Relaxed structures: Ga2SiS

In Ga2SiS, a fraction x of the S atoms was replaced by Se. Every composition used one cell of 8 atoms with 2 of these sites, and the atoms and the lattice relaxed.

Ga2SiS (I-42d), relaxed in vdW-DF2 (VASP):
{"group": "I-42d", "cell": {"a": 5.739, "c": 11.675}, "sites": [["Ga", "8d", 0.2335, 0.75, 0.125], ["S", "4b", 0, 0, 0.5], ["Si", "4a", 0, 0, 0]]}

Ga4Si2SeS (I-4), relaxed in PBEsol (GPAW):
{"group": "I-4", "cell": {"a": 5.624, "c": 11.388}, "sites": [["Ga", "8g", 0.2339, 0.7423, 0.1222], ["S", "2b", 0, 0, 0.5], ["Se", "2d", 0, 0.5, 0.75], ["Si", "2a", 0, 0, 0], ["Si", "2c", 0, 0.5, 0.25]]}

Ga4Si2SeS (I-4), relaxed in r2SCAN (VASP):
{"group": "I-4", "cell": {"a": 5.604, "c": 11.353}, "sites": [["Ga", "8g", 0.2312, 0.7423, 0.1222], ["S", "2b", 0, 0, 0.5], ["Se", "2d", 0, 0.5, 0.75], ["Si", "2a", 0, 0, 0], ["Si", "2c", 0, 0.5, 0.25]]}

Ga4Si2SeS (I-4), relaxed in vdW-DF2 (VASP):
{"group": "I-4", "cell": {"a": 5.823, "c": 11.809}, "sites": [["Ga", "8g", 0.2257, 0.7425, 0.1223], ["S", "2b", 0, 0, 0.5], ["Se", "2d", 0, 0.5, 0.75], ["Si", "2a", 0, 0, 0], ["Si", "2c", 0, 0.5, 0.25]]}

Ga2SiSe (I-42d), relaxed in HSE06 (VASP):
{"group": "I-42d", "cell": {"a": 5.679, "c": 11.485}, "sites": [["Ga", "8d", 0.2239, 0.75, 0.125], ["Se", "4b", 0, 0, 0.5], ["Si", "4a", 0, 0, 0]]}
